Relaxed structures: Al4HfZrC5

One point defect at a time was put into Al4HfZrC5: C vacancy (site 1 of 5); Hf-on-Al antisite (site 2 of 4). The perfect cell has 33 atoms. Its lattice was held, and the atoms relaxed.

A neutral C vacancy (site 1 of 5) in Al4HfZrC5 (R3m), 33-atom cell, relaxed in r2SCAN (VASP):
32
Lattice="-4.9918 2.882 0 -4.9918 -2.882 0 1.6639 0.9607 13.6286" pbc="T T T"
C -6.652 -0.002 0.045
C -3.328 0.004 0.045
C -0.004 -0.002 0.045
Hf -5.066 -0.918 1.27
Hf -1.589 -0.918 1.27
Hf -3.328 1.835 1.27
C -4.992 0.961 2.718
C -1.664 0.961 2.718
Al -6.506 -0.086 3.674
Al -0.15 -0.086 3.674
Al -3.328 0.173 3.674
C -6.653 -0.002 5.564
C -3.328 0.003 5.564
C -0.002 -0.001 5.564
Al -3.328 -1.921 5.898
Al -4.992 0.961 5.95
Al -1.664 0.96 5.95
Al -6.662 0.003 7.768
Al -3.328 -0.007 7.768
Al 0.006 0.004 7.768
C -3.327 -1.921 8.051
C -4.992 0.961 8.051
C -1.664 0.96 8.051
Al -3.323 -1.919 9.988
Al -4.997 0.964 9.989
Al -1.664 0.955 9.989
C -6.655 -0.001 10.863
C -3.329 0.001 10.863
C 0 0 10.863
Zr -4.992 -0.961 12.255
Zr -1.664 -0.961 12.309
Zr -3.328 1.921 12.255

A neutral Hf-on-Al antisite (site 2 of 4) in Al4HfZrC5 (R3m), 33-atom cell, relaxed in r2SCAN (VASP):
33
Lattice="-4.9918 2.882 0 -4.9918 -2.882 0 1.6639 0.9607 13.6286" pbc="T T T"
C -6.656 0 0.033
C -3.328 -0.001 0.033
C 0.001 0 0.034
Hf -4.993 -0.96 1.333
Hf -1.662 -0.96 1.333
Hf -3.328 1.92 1.333
C -4.992 0.961 2.702
C -1.664 0.961 2.702
C -3.328 -1.921 2.836
Al -6.598 -0.033 3.595
Al -0.058 -0.033 3.595
Al -3.328 0.066 3.595
C -6.535 -0.07 5.536
C -0.12 -0.069 5.536
C -3.328 0.139 5.536
Hf -3.328 -1.921 5.788
Al -4.992 0.961 5.926
Al -1.664 0.961 5.926
Al -6.622 -0.02 7.791
Al -3.328 0.039 7.791
Al -0.034 -0.019 7.791
C -3.328 -1.921 8.004
C -4.992 0.961 8.076
C -1.664 0.96 8.076
Al -3.326 -1.92 10.001
Al -4.993 0.962 10.018
Al -1.664 0.959 10.018
C -6.66 0.002 10.865
C -3.329 -0.005 10.865
C 0.006 0.003 10.865
Zr -4.991 -0.961 12.293
Zr -1.665 -0.961 12.309
Zr -3.328 1.922 12.293
